Fe2RhAl (P4/mmm)

Fe2RhAl was derived from Fe2CoAl (P4/mmm; itself made from CoFe by substitution) by replacing Co by Rh.

Method
We optimised the atoms and lattice with plane-wave PBEsol in VASP, keeping the symmetry. We then ran LDA (GPAW) on the result.

Computing times, on virtual CPUs of a shared server
Method | k-points | One run
PBEsol (VASP) | 13×13×6 | not given
LDA (GPAW) | 13×13×6 | 5.7 min on 2 CPUs
One run is the wall time to compute the 4-atom cell from scratch, at fixed geometry with those k-points, plus any analysis of its bands, orbitals and charges, which differs between methods.

The density of states is a broadened average over interpolated bands, and can be 20% or more from the value at the Fermi level itself. The Fermi velocity is from interpolated bands, which at times puts it 10 to 20% too low. Bulk Fe2RhAl was computed with parallel spins. At its relaxed geometry under PBEsol, the lower of two antiparallel starts ends within 15 meV per magnetic atom, so the true order is left open.

Properties
Property | PBEsol | LDA
Formation energy (eV/atom) | −0.156 | n/a
Spin moment per atom (μB) | 1.11 | 1.04
Volume per atom (Å³) | 12.23 | n/a
Density of states at E_F (states/eV per atom) | 0.77 | 1.04
Mean Fermi velocity (10⁵ m/s) | 2.8 | 2.2

It has no band gap in PBEsol, and the states at the Fermi level are mainly Fe d and Rh d. The machine-learned potential SevenNet-0 has no result, as it relaxes the parent to another structure.

Structure
The crystal is tetragonal (P4/mmm). Its primitive cell in POSCAR format:
Fe2RhAl
1.0
2.6534 0 0
0 2.6534 0
0 0 6.949
Al Fe Rh
1 2 1
Direct
0.5 0.5 0
0 0 0.7545
0 0 0.2455
0.5 0.5 0.5